Orthorhombic Mg4Zr4ZnCd from first principles

This crystal was built from Mg2Zr2Zn (I4/mmm) by replacing 50% of the Zn by Cd in an ordered pattern.

We optimised the atoms and lattice with plane-wave r2SCAN in our DFT code, keeping the symmetry. For comparison we relaxed it with the hybrid HSE06 (our DFT code), PBEsol (our DFT code) and the machine-learned potential MACE-MPA-0.

Computing times, on virtual CPUs of a shared AMD EPYC server
Method | k-points | One run
r2SCAN (our DFT code) | 7×7×7 | 1.9 min on 1 CPU
PBEsol (our DFT code) | 7×7×7 | 71 s on 1 CPU
TPSS (VASP) | 7×7×7 | not given
HSE06 (our DFT code) | 7×7×7 | 2.3 min on 12 CPUs
MACE-MPA-0 | n/a | under 1 s on 1 CPU
One run is the wall time to compute the 10-atom cell from scratch, at fixed geometry with those k-points, plus any analysis of its bands, orbitals and charges, which differs between methods.

r2SCAN: This metal's shear constants change too much with the k-mesh or smearing to give. HSE06 tends to make a metal's bands too wide and its moments too large, so a GGA is often nearer to measurement. The density of states is a broadened average over interpolated bands, and can be 20% or more from the value at the Fermi level itself.

The crystal is orthorhombic (Cmmm). Its primitive cell in fractional coordinates:
a, b, c = 4.464, 4.463, 10.902 Å; α, β, γ = 101.81°, 90°, 90°
Mg 0 0.1987 0.3974
Mg 0.5 0.6989 0.3977
Mg 0.5 0.3011 0.6023
Mg 0 0.8013 0.6026
Cd 0 0 0
Zn 0.5 0.5 0
Zr 0 0.406 0.8119
Zr 0.5 0.9059 0.8117
Zr 0.5 0.0941 0.1883
Zr 0 0.594 0.1881

Method | Formation energy (eV/atom) | Volume per atom (Å³) | Bulk modulus (GPa) | Density of states within 0.4 eV of E_F (states/eV per atom)
r2SCAN | −0.067 | 21.26 | 69 | 0.77
HSE06 | −0.040 | 21.32 | 68 | 0.65
PBEsol | −0.064 | 20.70 | 69 | 0.81
MACE-MPA-0 | −0.053 | 21.25 | 62 | n/a

It has no band gap in r2SCAN, and the states at the Fermi level are mainly Zr d. It has none in HSE06 either.

At 0 K, PBEsol finds no imaginary vibration at the zone centre. Its r2SCAN energy of mixing from Mg2Zr2Zn and Mg2Zr2Cd in the I4/mmm structure is +15 meV/atom.